Relaxed structures: TlO4Cl

Films of TlO4Cl with (001) faces were cut to different thicknesses. Each has the bulk's composition, and bare surfaces. The in-plane lattice was held at the bulk's, and all atoms relaxed.

TlO4Cl (Pnma), relaxed in HSE06:
{"group": "Pnma", "cell": {"a": 9.502, "b": 5.934, "c": 7.683}, "sites": [["Cl", "4c", 0.0698, 0.25, 0.6905], ["O", "4c", 0.0642, 0.75, 0.3942], ["O", "4c", 0.1818, 0.25, 0.5646], ["O", "8d", 0.0824, 0.0521, 0.7993], ["Tl", "4c", 0.1794, 0.25, 0.1672]]}

TlO4Cl (Pnma), relaxed in PBEsol:
{"group": "Pnma", "cell": {"a": 9.282, "b": 5.748, "c": 7.494}, "sites": [["Cl", "4c", 0.0708, 0.25, 0.6913], ["O", "4c", 0.0673, 0.75, 0.3982], ["O", "4c", 0.1884, 0.25, 0.5623], ["O", "8d", 0.0832, 0.043, 0.8048], ["Tl", "4c", 0.179, 0.25, 0.1654]]}

TlO4Cl (Pnma), relaxed in r2SCAN:
{"group": "Pnma", "cell": {"a": 9.296, "b": 5.756, "c": 7.484}, "sites": [["Cl", "4c", 0.0713, 0.25, 0.6907], ["O", "4c", 0.0646, 0.75, 0.4019], ["O", "4c", 0.1899, 0.25, 0.5647], ["O", "8d", 0.0819, 0.0445, 0.8039], ["Tl", "4c", 0.1789, 0.25, 0.1665]]}

The (001) surface of TlO4Cl (Pnma), 3.7 Å film, relaxed in HSE06:
12
Lattice="9.5118 0 0 0 5.9242 0 0 0 15.8153" pbc="T T F"
O 7.658 4.443 6.634
O 0.51 4.443 6.655
O 4.07 3.26 7.523
Cl 8.833 4.443 7.453
O 4.07 5.627 7.523
Tl 1.696 1.481 7.917
Tl 6.452 1.481 7.899
O 8.826 3.26 8.293
O 8.826 5.627 8.293
Cl 4.077 4.443 8.362
O 2.902 4.443 9.181
O 5.266 4.443 9.16

The (001) surface of TlO4Cl (Pnma), 3.7 Å film, relaxed in PBEsol:
12
Lattice="9.2813 0 0 0 5.7484 0 0 0 15.8153" pbc="T T F"
O 0.534 4.311 6.704
O 7.419 4.311 6.707
O 3.979 3.113 7.439
O 3.979 5.51 7.439
Cl 8.618 4.311 7.523
Tl 1.657 1.437 7.901
Tl 6.297 1.437 7.914
Cl 3.978 4.311 8.292
O 8.62 3.113 8.376
O 8.62 5.51 8.376
O 2.779 4.311 9.109
O 5.175 4.311 9.112

The (001) surface of TlO4Cl (Pnma), 3.7 Å film, relaxed in r2SCAN:
12
Lattice="9.2978 0 0 0 5.7573 0 0 0 15.8153" pbc="T T F"
O 7.452 4.318 6.743
O 0.536 4.318 6.769
O 3.976 3.127 7.396
O 3.976 5.509 7.396
Cl 8.634 4.318 7.572
Tl 1.66 1.439 7.942
Tl 6.309 1.439 7.874
Cl 3.985 4.318 8.243
O 8.624 3.127 8.419
O 8.624 5.509 8.419
O 5.185 4.318 9.046
O 2.803 4.318 9.072

The (001) surface of TlO4Cl (Pnma), 7.5 Å film, relaxed in HSE06:
24
Lattice="9.5118 0 0 0 5.9242 0 0 0 19.563" pbc="T T F"
O 7.709 4.443 6.51
O 0.532 4.443 6.858
Tl 6.384 1.481 7.433
O 4.004 3.265 7.523
Cl 8.762 4.443 7.478
O 4.004 5.622 7.523
O 8.632 3.267 8.327
Cl 4.097 4.443 8.344
O 8.632 5.62 8.327
Tl 1.684 1.481 8.523
O 5.348 4.443 9.047
O 3.001 4.443 9.288
O 6.511 1.481 10.275
O 4.164 1.481 10.516
Tl 7.828 4.443 11.04
O 0.88 0.305 11.236
Cl 5.414 1.481 11.219
O 0.88 2.657 11.236
O 5.508 0.303 12.04
O 5.508 2.66 12.04
Cl 0.75 1.481 12.085
Tl 3.128 4.443 12.13
O 8.98 1.481 12.705
O 1.802 1.481 13.053

The (001) surface of TlO4Cl (Pnma), 7.5 Å film, relaxed in PBEsol:
24
Lattice="9.2813 0 0 0 5.7484 0 0 0 19.563" pbc="T T F"
O 7.487 4.311 6.553
O 0.575 4.311 6.883
Tl 6.246 1.437 7.495
O 3.892 3.118 7.523
Cl 8.565 4.311 7.519
O 3.892 5.505 7.523
O 8.439 3.119 8.386
Cl 3.987 4.311 8.355
O 8.439 5.503 8.386
Tl 1.643 1.437 8.589
O 5.252 4.311 9.071
O 2.87 4.311 9.308
O 6.411 1.437 10.255
O 4.029 1.437 10.492
Tl 7.638 4.311 10.974
O 0.843 0.245 11.178
Cl 5.294 1.437 11.208
O 0.843 2.629 11.178
O 5.389 0.244 12.04
Cl 0.716 1.437 12.044
O 5.389 2.63 12.04
Tl 3.036 4.311 12.068
O 8.706 1.437 12.68
O 1.795 1.437 13.01

The (001) surface of TlO4Cl (Pnma), 7.5 Å film, relaxed in r2SCAN:
24
Lattice="9.2978 0 0 0 5.7573 0 0 0 19.563" pbc="T T F"
O 7.526 4.318 6.582
O 0.576 4.318 6.97
Tl 6.262 1.439 7.451
O 3.919 3.132 7.556
Cl 8.573 4.318 7.573
O 3.919 5.504 7.556
O 8.427 3.133 8.428
Cl 4.007 4.318 8.386
O 8.427 5.503 8.428
Tl 1.646 1.439 8.523
O 5.263 4.318 9.104
O 2.893 4.318 9.327
O 6.405 1.439 10.236
O 4.035 1.439 10.459
Tl 7.651 4.318 11.04
O 0.871 0.254 11.135
O 0.871 2.625 11.135
Cl 5.291 1.439 11.177
O 5.379 0.253 12.008
Cl 0.725 1.439 11.99
O 5.379 2.625 12.008
Tl 3.036 4.318 12.112
O 8.721 1.439 12.593
O 1.771 1.439 12.981

The (001) surface of TlO4Cl (Pnma), 11.2 Å film, relaxed in HSE06:
36
Lattice="9.5118 0 0 0 5.9242 0 0 0 23.3108" pbc="T T F"
O 7.723 4.443 6.462
O 0.555 4.443 6.75
Tl 6.423 1.481 7.367
Cl 8.802 4.443 7.404
O 4.049 3.263 7.502
O 4.049 5.623 7.502
O 8.692 3.265 8.251
Cl 4.115 4.443 8.329
O 8.692 5.621 8.251
Tl 1.732 1.481 8.456
O 5.347 4.443 9.063
O 2.994 4.443 9.236
O 6.464 1.481 10.243
O 4.137 1.481 10.623
Tl 7.837 4.443 11.023
O 0.814 0.308 11.237
Cl 5.425 1.481 11.241
O 0.814 2.654 11.237
O 5.57 0.308 12.073
Cl 0.669 1.481 12.069
O 5.57 2.654 12.073
Tl 3.081 4.443 12.288
O 8.893 1.481 12.688
O 1.708 1.481 13.068
O 7.75 4.443 14.074
O 0.591 4.443 14.247
Tl 6.488 1.481 14.854
Cl 8.871 4.443 14.982
O 3.936 3.265 15.06
O 3.936 5.621 15.06
O 8.805 3.263 15.809
O 8.805 5.623 15.809
Tl 1.667 1.481 15.944
Cl 4.046 4.443 15.907
O 5.311 4.443 16.561
O 2.967 4.443 16.849

The (001) surface of TlO4Cl (Pnma), 11.2 Å film, relaxed in PBEsol:
36
Lattice="9.2813 0 0 0 5.7484 0 0 0 23.3108" pbc="T T F"
O 7.512 4.311 6.538
O 0.603 4.311 6.86
Tl 6.266 1.437 7.472
O 3.909 3.116 7.539
Cl 8.595 4.311 7.502
O 3.909 5.506 7.539
O 8.473 3.118 8.364
Cl 3.996 4.311 8.376
O 8.473 5.505 8.364
Tl 1.678 1.437 8.552
O 5.264 4.311 9.089
O 2.88 4.311 9.321
O 6.398 1.437 10.268
O 4.027 1.437 10.574
Tl 7.64 4.311 11.012
O 0.792 0.249 11.219
Cl 5.309 1.437 11.242
O 0.792 2.625 11.219
O 5.432 0.249 12.091
Cl 0.668 1.437 12.068
O 5.432 2.625 12.091
Tl 2.999 4.311 12.299
O 8.667 1.437 12.737
O 1.758 1.437 13.043
O 7.521 4.311 13.99
O 0.623 4.311 14.221
Tl 6.318 1.437 14.758
O 3.832 3.118 14.947
Cl 8.637 4.311 14.934
O 3.832 5.505 14.947
Tl 1.625 1.437 15.839
O 8.55 3.116 15.772
Cl 3.954 4.311 15.809
O 8.55 5.506 15.772
O 5.244 4.311 16.451
O 2.872 4.311 16.773

The (001) surface of TlO4Cl (Pnma), 11.2 Å film, relaxed in r2SCAN:
36
Lattice="9.2978 0 0 0 5.7573 0 0 0 23.3108" pbc="T T F"
O 7.538 4.318 6.575
O 0.599 4.318 6.905
Tl 6.29 1.439 7.437
Cl 8.611 4.318 7.54
O 3.94 3.13 7.561
O 3.94 5.506 7.561
O 8.485 3.131 8.394
Cl 4.002 4.318 8.395
O 8.485 5.505 8.394
Tl 1.679 1.439 8.544
O 5.239 4.318 9.145
O 2.864 4.318 9.301
O 6.394 1.439 10.259
O 4.037 1.439 10.575
Tl 7.659 4.318 11.055
O 0.793 0.259 11.232
Cl 5.318 1.439 11.235
O 0.793 2.62 11.232
O 5.442 0.259 12.079
Cl 0.669 1.439 12.076
O 5.442 2.62 12.079
Tl 3.01 4.318 12.256
O 8.686 1.439 12.736
O 1.745 1.439 13.052
O 7.513 4.318 14.01
O 0.59 4.318 14.166
Tl 6.328 1.439 14.767
O 3.836 3.131 14.917
Cl 8.651 4.318 14.916
O 3.836 5.505 14.917
O 8.589 3.13 15.75
O 8.589 5.506 15.75
Cl 3.962 4.318 15.771
Tl 1.641 1.439 15.874
O 5.248 4.318 16.406
O 2.89 4.318 16.736
